Relaxed structures: LaHfNO2

Hydrostatic pressure was applied to LaHfNO2. The atoms and the lattice relaxed at each pressure.

LaHfNO2 (Pmma), unstable to distortion according to a learned potential, relaxed in r2SCAN+rVV10 (VASP):
{"group": "Pmma", "cell": {"a": 5.91, "b": 3.964, "c": 5.936}, "sites": [["Hf", "2f", 0.25, 0.5, 0.2615], ["La", "2e", 0.25, 0, 0.7704], ["N", "2d", 0, 0.5, 0.5], ["O", "2b", 0, 0.5, 0], ["O", "2e", 0.25, 0, 0.188]]}

LaHfNO2 (Pmma), at 2.5 GPa, relaxed in r2SCAN (VASP):
{"group": "Pmma", "cell": {"a": 5.898, "b": 3.956, "c": 5.921}, "sites": [["Hf", "2f", 0.25, 0.5, 0.2612], ["La", "2e", 0.25, 0, 0.7694], ["N", "2d", 0, 0.5, 0.5], ["O", "2b", 0, 0.5, 0], ["O", "2e", 0.25, 0, 0.1879]]}

LaHfNO2 (Pmma), at 2.5 GPa, relaxed in PBEsol (VASP):
{"group": "Pmma", "cell": {"a": 5.875, "b": 3.929, "c": 5.903}, "sites": [["Hf", "2f", 0.25, 0.5, 0.2605], ["La", "2e", 0.25, 0, 0.7696], ["N", "2d", 0, 0.5, 0.5], ["O", "2b", 0, 0.5, 0], ["O", "2e", 0.25, 0, 0.1835]]}

LaHfNO2 (Pmma), at 5 GPa, relaxed in r2SCAN (VASP):
{"group": "Pmma", "cell": {"a": 5.873, "b": 3.941, "c": 5.897}, "sites": [["Hf", "2f", 0.25, 0.5, 0.2605], ["La", "2e", 0.25, 0, 0.7679], ["N", "2d", 0, 0.5, 0.5], ["O", "2b", 0, 0.5, 0], ["O", "2e", 0.25, 0, 0.1874]]}

LaHfNO2 (Pmma), at 5 GPa, relaxed in PBEsol (VASP):
{"group": "Pmma", "cell": {"a": 5.85, "b": 3.913, "c": 5.88}, "sites": [["Hf", "2f", 0.25, 0.5, 0.2599], ["La", "2e", 0.25, 0, 0.7679], ["N", "2d", 0, 0.5, 0.5], ["O", "2b", 0, 0.5, 0], ["O", "2e", 0.25, 0, 0.1829]]}

LaHfNO2 (Pmma), at 7.5 GPa, relaxed in r2SCAN (VASP):
{"group": "Pmma", "cell": {"a": 5.849, "b": 3.925, "c": 5.874}, "sites": [["Hf", "2f", 0.25, 0.5, 0.2599], ["La", "2e", 0.25, 0, 0.7663], ["N", "2d", 0, 0.5, 0.5], ["O", "2b", 0, 0.5, 0], ["O", "2e", 0.25, 0, 0.1869]]}

LaHfNO2 (Pmma), at 7.5 GPa, relaxed in PBEsol (VASP):
{"group": "Pmma", "cell": {"a": 5.827, "b": 3.897, "c": 5.858}, "sites": [["Hf", "2f", 0.25, 0.5, 0.2593], ["La", "2e", 0.25, 0, 0.7664], ["N", "2d", 0, 0.5, 0.5], ["O", "2b", 0, 0.5, 0], ["O", "2e", 0.25, 0, 0.1822]]}

LaHfNO2 (Pmma), at 7.5 GPa, relaxed in r2SCAN+rVV10 (VASP):
{"group": "Pmma", "cell": {"a": 5.838, "b": 3.918, "c": 5.865}, "sites": [["Hf", "2f", 0.25, 0.5, 0.2595], ["La", "2e", 0.25, 0, 0.7655], ["N", "2d", 0, 0.5, 0.5], ["O", "2b", 0, 0.5, 0], ["O", "2e", 0.25, 0, 0.1865]]}
